Crystal record: Ga4PAsBiSb (Pm)

This crystal was derived from In4PAsSb2 (Amm2; itself made from InAs by substitution) by replacing 50% of the Sb by Bi in an ordered pattern, then replacing In by Ga.

How was it computed?
The geometry is from r2SCAN (VASP, 450 eV cutoff) under symmetry constraints. Single-point runs followed with mBJ (VASP). Values from PBEsol (VASP) and the machine-learned potential PET-MAD-S 1.6+D3(BJ) follow a separate relaxation.

Computing times, on virtual CPUs of a shared Intel Xeon server
Method | k-points | One run
r2SCAN (VASP) | 6×4×4 | 3.7 min on 2 CPUs
PBEsol (VASP) | 6×4×4 | 3.3 min on 1 CPU
mBJ (VASP) | 6×4×4 | 5.9 min on 1 CPU
HSE06 (VASP) | 4×2×2 | 2.9 min on 12 CPUs
PET-MAD-S 1.6+D3(BJ) | n/a | under 1 s on 1 CPU
One run is the wall time to compute the 8-atom cell from scratch, at fixed geometry with those k-points, plus any analysis of its bands, orbitals and charges, which differs between methods. Semilocal runs correct the energies, forces and stresses of HSE06 (VASP) for a coarse k-mesh, and a single run's time leaves them out.

Spin-orbit coupling is left out of the properties listed below, though the crystal holds Bi and Sb. The formation energy's elemental references include orthorhombic P.

What does the calculation predict?
Property | Method and value
Band gap (eV) | r2SCAN gives 0.00, mBJ gives 0.21, PBEsol gives 0.00
Formation energy (eV/atom) | r2SCAN gives −0.224, PBEsol gives −0.120, PET-MAD-S 1.6+D3(BJ) gives −0.218
Volume per atom (Å³) | r2SCAN gives 25.68, PBEsol gives 25.47, PET-MAD-S 1.6+D3(BJ) gives 25.31
Bulk modulus (GPa) | PET-MAD-S 1.6+D3(BJ) gives 57

It has no band gap in r2SCAN.

What is known of its stability?
At 0 K, PET-MAD-S 1.6+D3(BJ) finds no imaginary vibration in a supercell of 16 atoms.

Where are the atoms?
The crystal is monoclinic, Pm (No. 6), with a = 7.237 Å, b = 4.163 Å, c = 7.244 Å, β = 109.7°. Its sites are P 1b (0.500, 1/2, 0.500); As 1b (0, 1/2, 0.001); Ga 1b (0.635, 1/2, 0.854), 1a (0.613, 0, 0.393), 1a (0.111, 0, 0.882), 1b (0.141, 1/2, 0.371); Bi 1a (1/2, 0, 0.000); Sb 1a (0.000, 0, 0.500).